Relaxed structures: Ba2V3O9

In Ba2V3O9, one O atom in 18 (site 9 of 9) was replaced by P, Cl or Se. All runs used one cell of 28 atoms, in which the atoms and the lattice relaxed.

P substituting for O (site 9 of 9) in Ba2V3O9 (P21), 1 in 18, spin-polarized, relaxed in r2SCAN:
28
Lattice="0.1153 -6.0815 -0.0271 -8.565 0.1814 0.0591 4.0332 -0.1222 -8.5972" pbc="T T T"
O -2.125 -0.166 -8.147
Ba -2.972 -2.86 -7.822
O 0.662 -5.953 -7.552
O -4.816 -4.701 -7.058
V -0.891 -6.048 -6.942
O -5.151 -1.316 -6.863
Ba 1.501 -3.467 -6.317
V -4.75 -5.998 -5.977
O -1.132 -4.547 -6.039
O -1.163 -1.405 -5.891
O -3.218 -3.03 -5.089
O -3.246 -0.04 -5.1
O -6.004 -5.723 -4.92
V -2.382 -1.777 -4.424
V -2.005 -4.728 -4.257
O -0.969 -5.78 -3.573
O 1.654 -3.197 -3.631
O -1.143 -2.948 -3.629
O -3.245 -4.489 -2.737
V 0.382 -2.946 -2.594
P -3.68 -1.325 -2.605
Ba -6.048 -5.472 -2.308
O 0.614 -1.537 -1.699
O 0.466 -4.214 -1.482
V -3.466 -3.282 -1.499
O -4.92 -3.526 -0.7
Ba -1.434 -0.027 -0.675
O -2.173 -3.121 -0.427

P substituting for O (site 9 of 9) in Ba2V3O9 (P21), 1 in 18, spin-polarized, relaxed in PBEsol:
28
Lattice="0.1401 -5.9862 -0.0136 -8.5817 0.213 0.0421 4.0251 -0.1181 -8.5113" pbc="T T T"
O -2.121 -0.141 -8.094
Ba -2.961 -2.768 -7.745
O 0.702 -5.807 -7.481
O -4.825 -4.58 -7.026
V -0.858 -5.924 -6.875
O -5.17 -1.283 -6.817
Ba 1.541 -3.435 -6.257
V -4.742 -5.864 -5.928
O -1.099 -4.439 -5.944
O -1.149 -1.369 -5.852
O -3.209 -2.949 -5.056
O -3.26 0.007 -5.075
O -5.996 -5.58 -4.87
V -2.369 -1.7 -4.367
V -2.008 -4.635 -4.206
O 1.643 -3.174 -3.591
O -1.16 -2.913 -3.574
O -1.029 -5.766 -3.532
O -3.242 -4.395 -2.737
P -3.734 -1.264 -2.584
V 0.375 -2.918 -2.55
Ba -6.042 -5.343 -2.275
O 0.629 -1.508 -1.66
V -3.464 -3.191 -1.479
O 0.471 -4.186 -1.439
O -4.921 -3.446 -0.682
Ba -1.453 -0.084 -0.669
O -2.164 -2.986 -0.417

Cl substituting for O (site 9 of 9) in Ba2V3O9 (P21), 1 in 18, spin-polarized, relaxed in r2SCAN:
28
Lattice="0.0728 -5.8479 0.0748 -8.8874 0.1036 0.1407 4.2652 0.0612 -8.6695" pbc="T T T"
O -2.002 -0.054 -8.185
Ba -3.062 -2.698 -7.675
O 0.77 -5.562 -7.572
O -5.058 -4.388 -6.954
V -0.76 -5.726 -6.924
O -5.283 -1.241 -6.939
Ba 1.606 -3.1 -6.192
O -0.882 -1.351 -5.997
V -4.984 0.127 -5.989
O -1.02 -4.324 -5.902
O -3.325 0.037 -5.292
O -3.109 -2.748 -4.931
O -6.135 -5.56 -4.784
V -2.065 -1.325 -4.519
V -2.191 -4.302 -4.301
O 1.715 -2.994 -3.504
O -1.096 -2.765 -3.456
O -1.427 0.017 -3.506
O -3.462 -4.268 -2.615
V 0.389 -2.81 -2.491
Cl -3.935 -1.232 -2.463
Ba -6.425 -5.406 -2.193
O 0.593 -1.426 -1.539
O 0.447 -4.113 -1.403
V -3.769 -3.151 -1.388
O -5.227 -3.447 -0.652
Ba -1.512 0.021 -0.718
O -2.516 -3.032 -0.305

Cl substituting for O (site 9 of 9) in Ba2V3O9 (P21), 1 in 18, spin-polarized, relaxed in PBEsol:
28
Lattice="0.0743 -5.7593 0.0593 -8.869 0.1047 0.1257 4.2429 0.037 -8.5805" pbc="T T T"
O -1.993 -0.121 -8.122
Ba -3.067 -2.66 -7.615
O 0.78 -5.505 -7.509
V -0.756 -5.675 -6.868
O -5.062 -4.321 -6.94
O -5.295 -1.255 -6.872
Ba 1.605 -3.112 -6.15
V -4.914 -5.636 -5.878
O -1.022 -4.256 -5.864
O -0.869 -1.374 -5.909
O -3.326 0.045 -5.24
O -3.128 -2.757 -4.901
O -6.144 -5.436 -4.757
V -2.067 -1.315 -4.463
V -2.186 -4.255 -4.303
O 1.697 -2.963 -3.493
O -1.356 -5.679 -3.391
O -1.126 -2.75 -3.42
O -3.491 -4.211 -2.635
V 0.378 -2.778 -2.47
Cl -3.899 -1.198 -2.483
Ba -6.396 -5.319 -2.182
O 0.589 -1.388 -1.526
O 0.467 -4.072 -1.373
V -3.772 -3.104 -1.396
O -5.241 -3.384 -0.664
Ba -1.508 0.02 -0.708
O -2.509 -3.006 -0.314

Cl substituting for O (site 9 of 9) in Ba2V3O9 (P21), 1 in 18, spin-polarized, relaxed in HSE06:
28
Lattice="0.0667 -5.9072 0.0862 -8.9117 0.0946 0.1252 4.2623 0.0833 -8.6571" pbc="T T T"
O -1.971 -0.056 -8.188
Ba -3.094 -2.694 -7.669
O 0.757 -5.604 -7.531
O -5.048 -4.459 -6.951
V -0.767 -5.775 -6.908
O -5.306 -1.233 -6.913
Ba 1.626 -3.186 -6.179
O -0.889 -1.338 -5.999
V -4.978 0.133 -5.989
O -1.04 -4.384 -5.9
O -3.333 0.034 -5.295
O -3.105 -2.722 -4.946
O -6.104 -5.571 -4.767
V -2.063 -1.346 -4.533
V -2.219 -4.324 -4.287
O 1.678 -3.032 -3.509
O -1.1 -2.78 -3.464
O -1.492 -0.016 -3.522
O -3.487 -4.27 -2.613
V 0.374 -2.826 -2.499
Cl -3.97 -1.227 -2.377
Ba -6.472 -5.449 -2.188
O 0.582 -1.44 -1.572
O 0.418 -4.12 -1.416
V -3.815 -3.188 -1.38
O -5.275 -3.496 -0.687
Ba -1.439 -5.868 -0.632
O -2.594 -3.109 -0.28

Se substituting for O (site 9 of 9) in Ba2V3O9 (P21), 1 in 18, spin-polarized, relaxed in r2SCAN:
28
Lattice="0.1002 -6.015 0.0484 -8.7104 0.1506 0.0739 4.1164 0.0019 -8.665" pbc="T T T"
O -2.073 -0.115 -8.19
Ba -3.017 -2.743 -7.843
O 0.706 -5.782 -7.531
O -4.908 -4.526 -7.01
V -0.84 -5.924 -6.921
O -5.207 -1.213 -6.936
Ba 1.508 -3.274 -6.274
V -4.827 -5.843 -5.951
O -1.103 -4.452 -5.97
O -1.019 -1.363 -5.959
O -3.292 0.061 -5.192
O -3.192 -2.843 -5.103
O -6.083 -5.62 -4.882
V -2.312 -1.58 -4.523
V -2.045 -4.589 -4.237
O -1.147 -5.791 -3.554
O 1.655 -3.119 -3.588
O -1.142 -2.891 -3.58
O -3.337 -4.381 -2.747
V 0.356 -2.883 -2.571
Se -3.796 -1.255 -2.472
Ba -6.253 -5.444 -2.28
O 0.57 -1.469 -1.669
O 0.434 -4.157 -1.453
V -3.587 -3.292 -1.43
O -5.045 -3.587 -0.669
Ba -1.448 0.031 -0.646
O -2.315 -3.242 -0.341

Se substituting for O (site 9 of 9) in Ba2V3O9 (P21), 1 in 18, spin-polarized, relaxed in PBEsol:
28
Lattice="0.1117 -5.9522 0.0442 -8.692 0.166 0.0612 4.0956 -0.0117 -8.5702" pbc="T T T"
O -2.064 -0.129 -8.129
Ba -3.021 -2.686 -7.774
O 0.727 -5.707 -7.467
O -4.897 -4.468 -6.979
V -0.824 -5.863 -6.859
O -5.222 -1.213 -6.876
Ba 1.532 -3.303 -6.214
V -4.813 -5.775 -5.905
O -1.083 -4.397 -5.899
O -1.01 -1.359 -5.893
O -3.29 0.061 -5.151
O -3.181 -2.823 -5.069
O -6.069 -5.522 -4.838
V -2.302 -1.556 -4.471
V -2.05 -4.535 -4.201
O 1.651 -3.106 -3.56
O -1.173 -5.752 -3.495
O -1.151 -2.857 -3.533
O -3.35 -4.338 -2.742
V 0.355 -2.856 -2.538
Se -3.808 -1.223 -2.471
Ba -6.229 -5.352 -2.257
O 0.586 -1.442 -1.637
O 0.443 -4.131 -1.418
V -3.581 -3.247 -1.42
O -5.042 -3.529 -0.653
Ba -1.45 0.014 -0.648
O -2.298 -3.188 -0.342

Se substituting for O (site 9 of 9) in Ba2V3O9 (P21), 1 in 18, spin-polarized, relaxed in HSE06:
28
Lattice="0.0795 -6.0399 0.0617 -8.7566 0.1203 0.058 4.123 0.0353 -8.6596" pbc="T T T"
O -2.039 -0.139 -8.188
Ba -3.055 -2.734 -7.851
O 0.681 -5.812 -7.48
O -4.937 -4.555 -6.99
V -0.939 0.083 -6.959
O -5.229 -1.196 -6.936
Ba 1.502 -3.312 -6.257
O -1.142 -4.484 -5.971
V -4.856 -5.867 -5.941
O -1.027 -1.348 -5.939
O -3.311 0.061 -5.19
O -3.207 -2.811 -5.112
O -6.091 -5.642 -4.871
V -2.327 -1.58 -4.518
V -2.081 -4.601 -4.241
O 1.606 -3.129 -3.592
O -1.167 -2.905 -3.578
O -1.193 -5.769 -3.539
O -3.401 -4.367 -2.777
V 0.329 -2.893 -2.574
Se -3.767 -1.235 -2.433
Ba -6.321 -5.512 -2.278
O 0.541 -1.48 -1.694
O 0.413 -4.15 -1.452
V -3.665 -3.324 -1.453
O -5.144 -3.599 -0.759
Ba -1.364 -5.976 -0.566
O -2.444 -3.352 -0.326
